Relaxed structures: MgY4In3

Films of MgY4In3 with (100) faces were cut to different thicknesses. Each has the bulk's composition, and bare surfaces. Indices refer to the conventional cell of the ordered crystal (I4/mmm). On the cubic axes of the simpler crystal in which Mg and In aren't told apart, (100) is of the type {110}. The in-plane lattice was held at the bulk's, and all atoms relaxed.

MgY4In3 (I4/mmm), relaxed in PBEsol:
{"group": "I4/mmm", "cell": {"a": 5.234, "c": 14.927}, "sites": [["In", "2b", 0, 0, 0.5], ["In", "4e", 0, 0, 0.2466], ["Mg", "2a", 0, 0, 0], ["Y", "8g", 0, 0.5, 0.1254]]}

The (100) surface of MgY4In3 (I4/mmm), 5.2 Å film, relaxed in r2SCAN:
16
Lattice="15.0859 0 0 0 5.3045 0 0 0 15.6168" pbc="T T F"
Y 1.932 0 6.302
Y 13.153 0 6.302
Y 5.522 0 6.373
Y 9.564 0 6.373
In 3.856 2.652 6.416
In 11.229 2.652 6.416
In 0 2.652 6.716
Mg 7.543 2.652 6.683
Mg 0 0 8.934
In 7.543 0 8.901
In 3.687 0 9.201
In 11.399 0 9.201
Y 2.021 2.652 9.244
Y 13.065 2.652 9.244
Y 5.611 2.652 9.314
Y 9.475 2.652 9.314

The (100) surface of MgY4In3 (I4/mmm), 5.2 Å film, relaxed in PBEsol:
16
Lattice="14.9268 0 0 0 5.2336 0 0 0 15.6168" pbc="T T F"
Y 1.845 0 6.336
Y 5.538 0 6.318
Y 9.389 0 6.318
Y 13.082 0 6.336
In 3.769 2.617 6.638
Mg 7.463 2.617 6.631
In 11.158 2.617 6.638
In 0 2.617 6.751
In 7.463 0 8.866
Mg 0 0 8.986
In 3.695 0 8.979
In 11.232 0 8.979
Y 1.926 2.617 9.299
Y 5.619 2.617 9.281
Y 9.308 2.617 9.281
Y 13.001 2.617 9.299

The (100) surface of MgY4In3 (I4/mmm), 7.9 Å film, relaxed in r2SCAN:
24
Lattice="15.0859 0 0 0 5.3045 0 0 0 18.2336" pbc="T T F"
Y 1.873 0 6.335
Y 13.213 0 6.335
Mg 7.543 2.652 6.304
In 3.812 2.652 6.353
In 11.274 2.652 6.353
In 0 2.652 6.518
Y 5.554 0 6.623
Y 9.532 0 6.623
Mg 0 0 9.117
In 3.596 0 9.117
In 7.543 0 9.117
In 11.49 0 9.117
Y 1.932 2.652 9.117
Y 5.694 2.652 9.117
Y 9.392 2.652 9.117
Y 13.154 2.652 9.117
Y 5.554 0 11.61
Y 9.532 0 11.61
In 0 2.652 11.715
Y 1.873 0 11.899
Y 13.213 0 11.899
In 3.812 2.652 11.881
Mg 7.543 2.652 11.93
In 11.274 2.652 11.881

The (100) surface of MgY4In3 (I4/mmm), 7.9 Å film, relaxed in PBEsol:
24
Lattice="14.9268 0 0 0 5.2336 0 0 0 18.2336" pbc="T T F"
Mg 7.463 2.617 6.349
Y 1.846 0 6.393
Y 13.081 0 6.393
In 3.749 2.617 6.42
In 11.177 2.617 6.42
In 0 2.617 6.545
Y 5.493 0 6.665
Y 9.433 0 6.665
Mg 0 0 9.117
In 3.558 0 9.117
In 7.463 0 9.117
In 11.368 0 9.117
Y 1.891 2.617 9.117
Y 5.626 2.617 9.117
Y 9.3 2.617 9.117
Y 13.036 2.617 9.117
Y 5.493 0 11.568
Y 9.433 0 11.568
In 0 2.617 11.688
Y 1.846 0 11.841
Y 13.081 0 11.841
In 3.749 2.617 11.814
In 11.177 2.617 11.814
Mg 7.463 2.617 11.884

The (100) surface of MgY4In3 (I4/mmm), 10.5 Å film, relaxed in r2SCAN:
32
Lattice="15.0859 0 0 0 5.3045 0 0 0 20.8503" pbc="T T F"
Y 1.891 0 6.319
Y 13.194 0 6.319
Mg 7.543 2.652 6.3
In 3.804 2.652 6.408
In 11.282 2.652 6.408
Y 5.6 0 6.485
Y 9.486 0 6.485
In 0 2.652 6.585
Mg 0 0 8.992
In 3.673 0 9.05
In 11.413 0 9.05
In 7.543 0 9.054
Y 5.699 2.652 9.095
Y 9.387 2.652 9.095
Y 1.924 2.652 9.21
Y 13.162 2.652 9.21
Y 5.619 0 11.641
Y 9.467 0 11.641
Y 1.844 0 11.756
Y 13.242 0 11.756
In 0 2.652 11.796
In 3.87 2.652 11.801
In 11.216 2.652 11.801
Mg 7.543 2.652 11.858
In 7.543 0 14.266
In 3.739 0 14.442
In 11.347 0 14.442
Y 1.943 2.652 14.365
Y 13.143 2.652 14.365
Y 5.651 2.652 14.531
Y 9.434 2.652 14.531
Mg 0 0 14.55

The (100) surface of MgY4In3 (I4/mmm), 10.5 Å film, relaxed in PBEsol:
32
Lattice="14.9268 0 0 0 5.2336 0 0 0 20.8503" pbc="T T F"
Y 1.856 0 6.381
Y 13.071 0 6.381
Mg 7.463 2.617 6.358
Y 5.532 0 6.528
Y 9.395 0 6.528
In 3.734 2.617 6.498
In 11.193 2.617 6.498
In 0 2.617 6.642
Mg 0 0 9.021
In 7.463 0 9.043
In 3.632 0 9.057
In 11.295 0 9.057
Y 5.631 2.617 9.115
Y 9.296 2.617 9.115
Y 1.893 2.617 9.249
Y 13.034 2.617 9.249
Y 5.57 0 11.601
Y 9.356 0 11.601
Y 1.833 0 11.735
Y 13.094 0 11.735
In 0 2.617 11.807
In 3.832 2.617 11.793
Mg 7.463 2.617 11.83
In 11.095 2.617 11.793
In 7.463 0 14.208
Y 1.932 2.617 14.323
Y 12.995 2.617 14.323
In 3.73 0 14.352
In 11.197 0 14.352
Mg 0 0 14.492
Y 5.608 2.617 14.469
Y 9.319 2.617 14.469

The (100) surface of MgY4In3 (I4/mmm), 13.1 Å film, relaxed in r2SCAN:
40
Lattice="15.0859 0 0 0 5.3045 0 0 0 23.4671" pbc="T T F"
Y 1.932 0 6.299
Y 13.154 0 6.299
In 3.828 2.652 6.299
Mg 7.543 2.652 6.272
In 11.258 2.652 6.299
Y 5.593 0 6.504
Y 9.493 0 6.504
In 0 2.652 6.519
Mg 0 0 8.974
In 3.684 0 9.086
In 7.543 0 9.142
In 11.402 0 9.086
Y 1.921 2.652 9.127
Y 5.673 2.652 9.061
Y 9.413 2.652 9.061
Y 13.165 2.652 9.127
Y 1.846 0 11.734
Y 5.614 0 11.734
Y 9.472 0 11.734
Y 13.24 0 11.734
In 0 2.652 11.734
In 3.824 2.652 11.734
Mg 7.543 2.652 11.734
In 11.262 2.652 11.734
In 7.543 0 14.325
Y 1.921 2.652 14.34
Y 13.165 2.652 14.34
In 3.684 0 14.381
In 11.402 0 14.381
Y 5.673 2.652 14.406
Y 9.413 2.652 14.406
Mg 0 0 14.494
In 0 2.652 16.948
Y 5.593 0 16.963
Y 9.493 0 16.963
Y 1.932 0 17.168
Y 13.154 0 17.168
In 3.828 2.652 17.168
Mg 7.543 2.652 17.195
In 11.258 2.652 17.168

The (100) surface of MgY4In3 (I4/mmm), 13.1 Å film, relaxed in PBEsol:
40
Lattice="14.9268 0 0 0 5.2336 0 0 0 23.4671" pbc="T T F"
Mg 7.463 2.617 6.345
Y 1.894 0 6.389
Y 13.032 0 6.389
In 3.766 2.617 6.417
In 11.161 2.617 6.417
Y 5.534 0 6.569
Y 9.393 0 6.569
In 0 2.617 6.58
Mg 0 0 9.026
In 3.654 0 9.119
In 11.273 0 9.119
Y 5.614 2.617 9.102
Y 9.312 2.617 9.102
In 7.463 0 9.167
Y 1.894 2.617 9.167
Y 13.033 2.617 9.167
Y 1.837 0 11.734
Y 5.56 0 11.734
Y 9.367 0 11.734
Y 13.09 0 11.734
In 0 2.617 11.734
In 3.783 2.617 11.734
Mg 7.463 2.617 11.734
In 11.144 2.617 11.734
In 3.654 0 14.348
In 7.463 0 14.301
In 11.273 0 14.348
Y 1.894 2.617 14.3
Y 13.033 2.617 14.3
Mg 0 0 14.441
Y 5.614 2.617 14.365
Y 9.312 2.617 14.365
Y 5.534 0 16.898
Y 9.393 0 16.898
In 0 2.617 16.887
Y 1.894 0 17.079
Y 13.032 0 17.079
In 3.766 2.617 17.05
Mg 7.463 2.617 17.122
In 11.161 2.617 17.05
